Monoclinic Be2Si2PBi3 from first principles

Be2Si2PBi3 was built from Be2Si2PAs3 (C2) by replacing As by Bi.

Our DFT code relaxed the cell in HSE06, with our DFT code's soft PAW datasets, plane waves to 420 eV, Gaussian smearing of 0.02 eV. A copy was also relaxed with r2SCAN (our DFT code), the machine-learned potential PET-OMat-S and r2SCAN+D4 (VASP).

Computing times, on virtual CPUs of a shared AMD EPYC server
Method | k-points | One run
HSE06 (our DFT code) | 5×5×5 | 93 s on 2 CPUs
HSE06 (VASP) | 3×3×3 | not given
r2SCAN (our DFT code) | 5×5×5 | 69 s on 1 CPU
r2SCAN+D4 (VASP) | 5×5×5 | not given
r2SCAN-L (VASP) | 5×5×5 | not given
HSE12s (VASP) | 3×3×3 | not given
PET-OMat-S | n/a | under 1 s on 1 CPU
One run is the wall time to compute the 8-atom cell from scratch, at fixed geometry with those k-points, plus any analysis of its bands, orbitals and charges, which differs between methods. Semilocal runs correct the energies, forces and stresses of HSE06 (VASP) for a coarse k-mesh, and a single run's time leaves them out.

Spin-orbit coupling is left out of the properties listed below, though the crystal holds Bi. The formation energy's elemental references include orthorhombic P.

Property | HSE06 | r2SCAN | PET-OMat-S | r2SCAN+D4
Band gap (eV) | 0.77 | 0.51 | n/a | 0.47
Formation energy (eV/atom) | 0.138 | 0.151 | 0.202 | 0.169
Volume per atom (Å³) | 23.86 | 24.15 | 24.71 | 24.04
Bulk modulus (GPa) | n/a | n/a | 55 | n/a
Harmonic-mean electron mass (m_e) | n/a | 0.348 | n/a | 0.331
Harmonic-mean hole mass (m_e) | n/a | 0.15 | n/a | 0.15
Shear modulus (GPa) | n/a | n/a | 34 | n/a

In HSE06 the gap is indirect. PBEsol in our DFT code disagrees on the band gap, giving 0.20 eV.

At 0 K, PBEsol in our DFT code finds no imaginary vibration at the zone centre. In HSE06 it is unstable against its elements.

The crystal is monoclinic (C2). Its primitive cell in extended XYZ format, in Å:
8
Lattice="6.4113 -2.8913 0.0054 6.4113 2.8913 0.0054 -2.5517 0 5.146" pbc="T T T"
Be -0.675 -0.121 4.268
Be 10.946 -0.121 0.889
Si 6.922 0.21 2.025
Si 3.349 0.21 3.132
P 5.135 1.561 2.578
Bi 6.411 -1.493 0.005
Bi 7.617 -1.396 4.025
Bi 2.654 -1.396 1.132